Computed properties of Cd3Zn2Te5 (Cm)

The starting structure is that of CdTe (F-43m), with 2/5 of the Cd replaced by Zn in one ordered arrangement.

The geometry is from r2SCAN (VASP, 450 eV cutoff) under symmetry constraints. Single-point runs followed with the hybrid HSE06 (VASP). Values from PBEsol (GPAW) follow a separate relaxation.

Computing times, on virtual CPUs of a shared Intel Xeon server
Method | k-points | One run
r2SCAN (VASP) | 6×6×6 | not given
r2SCAN (GPAW) | 6×6×6 | 16 min on 8 CPUs
PBEsol (GPAW) | 6×6×6 | 4 min on 8 CPUs
GLLB-SC (GPAW) | 6×6×6 | 6.5 min on 4 CPUs
MS-PBEl (VASP) | 6×6×6 | not given
HSE06 (VASP) | 3×3×3 | not given
DSH (VASP) | 3×3×3 | not given
One run is the wall time to compute the 10-atom cell from scratch, at fixed geometry with those k-points, plus any analysis of its bands, orbitals and charges, which differs between methods. One run of DSH (VASP) leaves out the run for its permittivity.

Spin-orbit coupling is left out of the properties listed below, though the crystal holds Te. A review of the runs doubts the band gap from HSE06 (VASP), as the k-mesh, or the interpolation on it, may be too coarse.

The crystal is monoclinic (Cm). Its primitive cell in POSCAR format:
Cd3Zn2Te5
1.0
-4.4949 0 0
2.2474 -3.6776 6.5206
2.2474 7.3737 6.5295
Zn Cd Te
2 3 5
Direct
0.803 0.3973 0.2086
0.3972 0.2029 0.5915
0.0012 0.0082 0.9941
0.6013 0.802 0.4006
0.1998 0.592 0.8076
0.8067 0.1616 0.4517
0.5909 0.5321 0.6497
0.397 0.963 0.8311
0.2118 0.3521 0.0715
0.9912 0.7388 0.2436

Zn has 4 Te at 2.65 to 2.69 Å; Cd has 4 Te at 2.82 to 2.84 Å.

At 0 K, the machine-learned potential PET-OMAD-S finds no imaginary vibration in a supercell of 80 atoms.

Property | Method and value
Band gap (eV) | r2SCAN gives 1.31, HSE06 gives 1.71, PBEsol gives 0.82
Formation energy (eV/atom) | r2SCAN gives −0.557, PBEsol gives −0.383
Volume per atom (Å³) | r2SCAN gives 32.41, PBEsol gives 31.27
Harmonic-mean electron mass (m_e) | r2SCAN gives 0.097
Harmonic-mean hole mass (m_e) | r2SCAN gives 0.24

In r2SCAN the gap is direct; the valence edge is mainly Te p; the conduction edge is mainly Te s, Cd s and Zn s.

The measured band gap is 1.842 eV at 4 K (Kosyak et al., 2016; on samples of about this composition whose sites are disordered), while HSE06 gives 1.71 eV.